Relaxed structures: NaInSe2

Biaxial strain was applied to NaInSe2 in the (0001) plane. Positive strain is tensile. The atoms and the rest of the lattice relaxed, so that the only stress is the imposed one.

NaInSe2 (P-3m1), relaxed in LDA (GPAW):
{"group": "P-3m1", "cell": {"a": 3.91, "c": 6.914}, "sites": [["In", "1b", 0, 0, 0.5], ["Na", "1a", 0, 0, 0], ["Se", "2d", "1/3", "2/3", 0.2772]]}

NaInSe2 (P-3m1), relaxed in r2SCAN+rVV10 (our DFT code):
{"group": "P-3m1", "cell": {"a": 3.959, "c": 7.007}, "sites": [["In", "1b", 0, 0, 0.5], ["Na", "1a", 0, 0, 0], ["Se", "2d", "1/3", "2/3", 0.2777]]}

NaInSe2 (P-3m1), -1% biaxial strain in the (0001) plane, relaxed in r2SCAN (our DFT code):
{"group": "P-3m1", "cell": {"a": 3.94, "c": 7.092}, "sites": [["In", "1b", 0, 0, 0.5], ["Na", "1a", 0, 0, 0], ["Se", "2d", "1/3", "2/3", 0.2788]]}

NaInSe2 (P-3m1), -1% biaxial strain in the (0001) plane, relaxed in PBEsol (our DFT code):
{"group": "P-3m1", "cell": {"a": 3.917, "c": 7.086}, "sites": [["In", "1b", 0, 0, 0.5], ["Na", "1a", 0, 0, 0], ["Se", "2d", "1/3", "2/3", 0.2793]]}

NaInSe2 (P-3m1), -1% biaxial strain in the (0001) plane, relaxed in LDA (GPAW):
{"group": "P-3m1", "cell": {"a": 3.87, "c": 6.955}, "sites": [["In", "1b", 0, 0, 0.5], ["Na", "1a", 0, 0, 0], ["Se", "2d", "1/3", "2/3", 0.2767]]}

NaInSe2 (P-3m1), -1% biaxial strain in the (0001) plane, relaxed in r2SCAN+rVV10 (our DFT code):
{"group": "P-3m1", "cell": {"a": 3.92, "c": 7.043}, "sites": [["In", "1b", 0, 0, 0.5], ["Na", "1a", 0, 0, 0], ["Se", "2d", "1/3", "2/3", 0.2771]]}

NaInSe2 (P-3m1), -2% biaxial strain in the (0001) plane, relaxed in r2SCAN (our DFT code):
{"group": "P-3m1", "cell": {"a": 3.901, "c": 7.127}, "sites": [["In", "1b", 0, 0, 0.5], ["Na", "1a", 0, 0, 0], ["Se", "2d", "1/3", "2/3", 0.2782]]}

NaInSe2 (P-3m1), -2% biaxial strain in the (0001) plane, relaxed in PBEsol (our DFT code):
{"group": "P-3m1", "cell": {"a": 3.877, "c": 7.126}, "sites": [["In", "1b", 0, 0, 0.5], ["Na", "1a", 0, 0, 0], ["Se", "2d", "1/3", "2/3", 0.2787]]}

NaInSe2 (P-3m1), -2% biaxial strain in the (0001) plane, relaxed in LDA (GPAW):
{"group": "P-3m1", "cell": {"a": 3.831, "c": 6.997}, "sites": [["In", "1b", 0, 0, 0.5], ["Na", "1a", 0, 0, 0], ["Se", "2d", "1/3", "2/3", 0.2761]]}

NaInSe2 (P-3m1), -2% biaxial strain in the (0001) plane, relaxed in r2SCAN+rVV10 (our DFT code):
{"group": "P-3m1", "cell": {"a": 3.88, "c": 7.08}, "sites": [["In", "1b", 0, 0, 0.5], ["Na", "1a", 0, 0, 0], ["Se", "2d", "1/3", "2/3", 0.2766]]}

NaInSe2 (P-3m1), -3% biaxial strain in the (0001) plane, relaxed in r2SCAN (our DFT code):
{"group": "P-3m1", "cell": {"a": 3.861, "c": 7.164}, "sites": [["In", "1b", 0, 0, 0.5], ["Na", "1a", 0, 0, 0], ["Se", "2d", "1/3", "2/3", 0.2777]]}

NaInSe2 (P-3m1), -3% biaxial strain in the (0001) plane, relaxed in PBEsol (our DFT code):
{"group": "P-3m1", "cell": {"a": 3.838, "c": 7.166}, "sites": [["In", "1b", 0, 0, 0.5], ["Na", "1a", 0, 0, 0], ["Se", "2d", "1/3", "2/3", 0.2781]]}

NaInSe2 (P-3m1), -3% biaxial strain in the (0001) plane, relaxed in LDA (GPAW):
{"group": "P-3m1", "cell": {"a": 3.792, "c": 7.04}, "sites": [["In", "1b", 0, 0, 0.5], ["Na", "1a", 0, 0, 0], ["Se", "2d", "1/3", "2/3", 0.2756]]}

NaInSe2 (P-3m1), -3% biaxial strain in the (0001) plane, relaxed in r2SCAN+rVV10 (our DFT code):
{"group": "P-3m1", "cell": {"a": 3.84, "c": 7.119}, "sites": [["In", "1b", 0, 0, 0.5], ["Na", "1a", 0, 0, 0], ["Se", "2d", "1/3", "2/3", 0.2761]]}

NaInSe2 (P-3m1), -3% biaxial strain in the (0001) plane, other dimensions held, relaxed in r2SCAN (our DFT code):
{"group": "P-3m1", "cell": {"a": 3.861, "c": 7.059}, "sites": [["In", "1b", 0, 0, 0.5], ["Na", "1a", 0, 0, 0], ["Se", "2d", "1/3", "2/3", 0.2755]]}

NaInSe2 (P-3m1), -3% biaxial strain in the (0001) plane, other dimensions held, relaxed in PBEsol (our DFT code):
{"group": "P-3m1", "cell": {"a": 3.838, "c": 7.049}, "sites": [["In", "1b", 0, 0, 0.5], ["Na", "1a", 0, 0, 0], ["Se", "2d", "1/3", "2/3", 0.2757]]}

NaInSe2 (P-3m1), -3% biaxial strain in the (0001) plane, other dimensions held, relaxed in LDA (GPAW):
{"group": "P-3m1", "cell": {"a": 3.792, "c": 6.914}, "sites": [["In", "1b", 0, 0, 0.5], ["Na", "1a", 0, 0, 0], ["Se", "2d", "1/3", "2/3", 0.273]]}

NaInSe2 (P-3m1), -3% biaxial strain in the (0001) plane, other dimensions held, relaxed in r2SCAN+rVV10 (our DFT code):
{"group": "P-3m1", "cell": {"a": 3.84, "c": 7.007}, "sites": [["In", "1b", 0, 0, 0.5], ["Na", "1a", 0, 0, 0], ["Se", "2d", "1/3", "2/3", 0.2738]]}
